Relaxed structures: GeSi2O6

In GeSi2O6, every Ge atom was replaced by Ti or Sn. Each began in the structure of GeSi2O6, and the atoms and the lattice relaxed within its symmetry.

SnSi2O6 (C222), held on the lattice of GeSi2O6, relaxed in PBE (GPAW):
{"group": "C222", "cell": {"a": 5.197, "b": 9.141, "c": 5.725}, "sites": [["O", "4g", 0, 0.2493, 0], ["O", "8l", 0.2426, 0.1026, 0.6781], ["Si", "4k", 0.25, 0.25, 0.8356], ["Sn", "2c", 0, 0.5, 0.5]]}
